Magnetic moments of Eu2Cu12P7 (P-3)

The starting structure is that of Dy2Rh12P7 (P-3), with Dy replaced by Eu, and Rh replaced by Cu.

VASP relaxed the atoms and the lattice in PBE+U, with PBE PAW potentials (P, Cu, Eu), a 520 eV cutoff, Gaussian smearing of 0.1 eV, U = 6 eV on Eu f and 3×3×7 k-points along the computed cell's own vectors. The spins are collinear and spin–orbit coupling is left out, so no moment has an orbital part. An atom's moment is the part within a sphere round it, so the atoms' moments needn't add up to the cell's. In a test, a search of spin orders like the one below ended with antiparallel spins for three in four known antiferromagnets, and with parallel ones for seven in eight ferromagnets.

Computing times, on virtual CPUs of a shared server
Method | k-points | Work | Runs | Total CPU time
PBE+U (VASP) | 3×3×7 | 1 cell of 21 atoms, relaxed | 4 | 17 h
A total includes any relaxation, mostly from another method's geometry, and further runs for band edges, spin states, other properties or references, whose cells and meshes can differ.

The PBE+U formation energy is against the pure elements, each relaxed by the same method, and has no fitted corrections. In a test on known compounds, such values lay typically 0.05 eV per atom from measured enthalpies, and over 0.18 in one case of ten. It doesn't show whether the crystal is stable against other compounds.

The crystal is trigonal (P-3). Its 21-atom cell in fractional coordinates:
a, b, c = 9.524, 9.524, 3.919 Å; α, β, γ = 90°, 90°, 120°
P 0 0 0.5
P 0.4095 0.2986 0.7516
P 0.7014 0.111 0.7516
P 0.889 0.5905 0.7516
P 0.5905 0.7014 0.2484
P 0.2986 0.889 0.2484
P 0.111 0.4095 0.2484
Cu 0.4246 0.0513 0.7533
Cu 0.9487 0.3733 0.7533
Cu 0.6267 0.5754 0.7533
Cu 0.5754 0.9487 0.2467
Cu 0.0513 0.6267 0.2467
Cu 0.3733 0.4246 0.2467
Cu 0.1452 0.2589 0.7638
Cu 0.7411 0.8864 0.7638
Cu 0.1136 0.8548 0.7638
Cu 0.8548 0.7411 0.2362
Cu 0.2589 0.1136 0.2362
Cu 0.8864 0.1452 0.2362
Eu 0.3333 0.6667 0.7444
Eu 0.6667 0.3333 0.2556

Spin moments in μB, in the same order of atoms:
PBE+U: −0.01 −0.02 −0.02 −0.02 −0.02 −0.02 −0.02 −0.01 −0.01 −0.01 −0.01 −0.01 −0.01 −0.01 −0.01 −0.01 −0.01 −0.01 −0.01 6.68 6.68

Net spin moment of the 21-atom cell: PBE+U gives 13.72 μB
Formation energy: PBE+U gives −0.302 eV/atom
Volume: PBE+U gives 14.66 Å³ per atom

In PBE+U the state given has parallel spins, and no gap or one of under 0.1 eV. Its spins started with sizes of 7 μB on Eu. The crystal was first relaxed from a start with parallel spins, and one other pattern of signs was then tried at that geometry. The first state is the one given. The other had antiparallel spins that cancel, and lay 2 meV per atom of Eu above it. So small a difference leaves the true order open. The relaxation kept the symmetry of the atoms and their starting spins. Any distortions of under 0.02 Å were then averaged out.